MoMnCo21B6 (F-43m)

The starting structure is Materials Project mp-1221854.

Method
VASP relaxed the atoms and the lattice in PBE, with PBE PAW potentials (B, Mn_pv, Co, Mo_pv), a 520 eV cutoff, Gaussian smearing of 0.1 eV and 5×5×5 k-points along the computed cell's own vectors. The spins are collinear and spin–orbit coupling is left out, so no moment has an orbital part. An atom's moment is the part within a sphere round it, so the atoms' moments needn't add up to the cell's. In a test, such moments on V to Ni lay typically 0.2 to 0.4 μB from measured ordered moments.

Computing times, on virtual CPUs of a shared Intel Xeon server
Method | k-points | Work | Runs | Total CPU time
PBE (VASP) | 5×5×5 | 1 cell of 29 atoms, relaxed | 2 | 63 min
A total includes any relaxation, mostly from another method's geometry, and further runs for band edges, spin states, other properties or references, whose cells and meshes can differ.

The PBE formation energy is against the pure elements, each relaxed by the same method, and has no fitted corrections. In a test on known compounds, such values lay typically 0.05 eV per atom from measured enthalpies, and over 0.18 in one case of ten. It doesn't show whether the crystal is stable against other compounds.

Results
Property | Method and value
Net spin moment of the 29-atom cell | PBE gives 22.51 μB
Formation energy | PBE gives −0.193 eV/atom
Volume | PBE gives 9.77 Å³ per atom

In PBE the state given has parallel spins, and no gap or one of under 0.1 eV. Its spins started with sizes of 4 μB on Mn and 2.5 μB on Co. The crystal was relaxed from a start with parallel spins. No other order was tried, so the true one is left open. The relaxation kept the symmetry of the atoms and their starting spins. Any distortions of under 0.02 Å were then averaged out.

Structure
The crystal is cubic, F-43m (No. 216), with a = 10.425 Å. These and the sites are of the conventional cell, and the computed one has 29 atoms.

Element | Site | Position | Spin moment in PBE (μB)
B | 24f | 0, 0, 0.2749 | −0.07
Mn | 4c | 1/4, 1/4, 1/4 | 2.82
Co | 48h | 0.0002, 0.1693, 0.1693 | 1.25
Co | 16e | 0.1174, 0.1174, 0.6174 | 0.43
Co | 16e | 0.1195, 0.1195, 0.3805 | 0.56
Co | 4a | 0, 0, 0 | 1.62
Mo | 4d | 1/4, 1/4, 3/4 | −0.23